Relaxed structures: Ti9Nb

A uniaxial stress strained Ti9Nb along [0001]. Positive strain is tensile. The atoms and the rest of the lattice relaxed, so that the only stress is the imposed one.

Ti9Nb (P-6m2), unstable to distortion according to a learned potential, relaxed in PBEsol (VASP):
{"group": "P-6m2", "cell": {"a": 2.886, "c": 23.239}, "sites": [["Nb", "1e", "2/3", "1/3", 0], ["Ti", "1d", "1/3", "2/3", 0.5], ["Ti", "2h", "1/3", "2/3", 0.1045], ["Ti", "2h", "1/3", "2/3", 0.3023], ["Ti", "2i", "2/3", "1/3", 0.2025], ["Ti", "2i", "2/3", "1/3", 0.401]]}

Ti9Nb (P-6m2), -3% uniaxial strain along [0001], relaxed in r2SCAN (VASP):
{"group": "P-6m2", "cell": {"a": 2.955, "c": 22.748}, "sites": [["Nb", "1e", "2/3", "1/3", 0], ["Ti", "1d", "1/3", "2/3", 0.5], ["Ti", "2h", "1/3", "2/3", 0.1035], ["Ti", "2h", "1/3", "2/3", 0.3021], ["Ti", "2i", "2/3", "1/3", 0.2023], ["Ti", "2i", "2/3", "1/3", 0.4008]]}

Ti9Nb (P-6m2), -3% uniaxial strain along [0001], relaxed in PBEsol (VASP):
{"group": "P-6m2", "cell": {"a": 2.914, "c": 22.539}, "sites": [["Nb", "1e", "2/3", "1/3", 0], ["Ti", "1d", "1/3", "2/3", 0.5], ["Ti", "2h", "1/3", "2/3", 0.104], ["Ti", "2h", "1/3", "2/3", 0.3023], ["Ti", "2i", "2/3", "1/3", 0.2027], ["Ti", "2i", "2/3", "1/3", 0.401]]}

Ti9Nb (P-6m2), -1.5% uniaxial strain along [0001], relaxed in r2SCAN (VASP):
{"group": "P-6m2", "cell": {"a": 2.941, "c": 23.1}, "sites": [["Nb", "1e", "2/3", "1/3", 0], ["Ti", "1d", "1/3", "2/3", 0.5], ["Ti", "2h", "1/3", "2/3", 0.1038], ["Ti", "2h", "1/3", "2/3", 0.3022], ["Ti", "2i", "2/3", "1/3", 0.2022], ["Ti", "2i", "2/3", "1/3", 0.4008]]}

Ti9Nb (P-6m2), -1.5% uniaxial strain along [0001], relaxed in PBEsol (VASP):
{"group": "P-6m2", "cell": {"a": 2.9, "c": 22.888}, "sites": [["Nb", "1e", "2/3", "1/3", 0], ["Ti", "1d", "1/3", "2/3", 0.5], ["Ti", "2h", "1/3", "2/3", 0.1043], ["Ti", "2h", "1/3", "2/3", 0.3024], ["Ti", "2i", "2/3", "1/3", 0.2026], ["Ti", "2i", "2/3", "1/3", 0.401]]}

Ti9Nb (P-6m2), +1.5% uniaxial strain along [0001], relaxed in r2SCAN (VASP):
{"group": "P-6m2", "cell": {"a": 2.916, "c": 23.803}, "sites": [["Nb", "1e", "2/3", "1/3", 0], ["Ti", "1d", "1/3", "2/3", 0.5], ["Ti", "2h", "1/3", "2/3", 0.1044], ["Ti", "2h", "1/3", "2/3", 0.3023], ["Ti", "2i", "2/3", "1/3", 0.2019], ["Ti", "2i", "2/3", "1/3", 0.4008]]}

Ti9Nb (P-6m2), +1.5% uniaxial strain along [0001], relaxed in PBEsol (VASP):
{"group": "P-6m2", "cell": {"a": 2.873, "c": 23.585}, "sites": [["Nb", "1e", "2/3", "1/3", 0], ["Ti", "1d", "1/3", "2/3", 0.5], ["Ti", "2h", "1/3", "2/3", 0.1047], ["Ti", "2h", "1/3", "2/3", 0.3023], ["Ti", "2i", "2/3", "1/3", 0.2024], ["Ti", "2i", "2/3", "1/3", 0.401]]}

Ti9Nb (P-6m2), +3% uniaxial strain along [0001], relaxed in r2SCAN (VASP):
{"group": "P-6m2", "cell": {"a": 2.904, "c": 24.155}, "sites": [["Nb", "1e", "2/3", "1/3", 0], ["Ti", "1d", "1/3", "2/3", 0.5], ["Ti", "2h", "1/3", "2/3", 0.1045], ["Ti", "2h", "1/3", "2/3", 0.3023], ["Ti", "2i", "2/3", "1/3", 0.2017], ["Ti", "2i", "2/3", "1/3", 0.4008]]}

Ti9Nb (P-6m2), +3% uniaxial strain along [0001], relaxed in PBEsol (VASP):
{"group": "P-6m2", "cell": {"a": 2.861, "c": 23.933}, "sites": [["Nb", "1e", "2/3", "1/3", 0], ["Ti", "1d", "1/3", "2/3", 0.5], ["Ti", "2h", "1/3", "2/3", 0.1048], ["Ti", "2h", "1/3", "2/3", 0.3022], ["Ti", "2i", "2/3", "1/3", 0.2024], ["Ti", "2i", "2/3", "1/3", 0.401]]}

Ti9Nb (P-6m2), +3% uniaxial strain along [0001], other dimensions held, relaxed in r2SCAN (VASP):
{"group": "P-6m2", "cell": {"a": 2.928, "c": 24.155}, "sites": [["Nb", "1e", "2/3", "1/3", 0], ["Ti", "1d", "1/3", "2/3", 0.5], ["Ti", "2h", "1/3", "2/3", 0.1044], ["Ti", "2h", "1/3", "2/3", 0.3023], ["Ti", "2i", "2/3", "1/3", 0.2016], ["Ti", "2i", "2/3", "1/3", 0.4007]]}

Ti9Nb (P-6m2), +3% uniaxial strain along [0001], other dimensions held, relaxed in PBEsol (VASP):
{"group": "P-6m2", "cell": {"a": 2.886, "c": 23.933}, "sites": [["Nb", "1e", "2/3", "1/3", 0], ["Ti", "1d", "1/3", "2/3", 0.5], ["Ti", "2h", "1/3", "2/3", 0.1046], ["Ti", "2h", "1/3", "2/3", 0.3022], ["Ti", "2i", "2/3", "1/3", 0.2022], ["Ti", "2i", "2/3", "1/3", 0.4009]]}
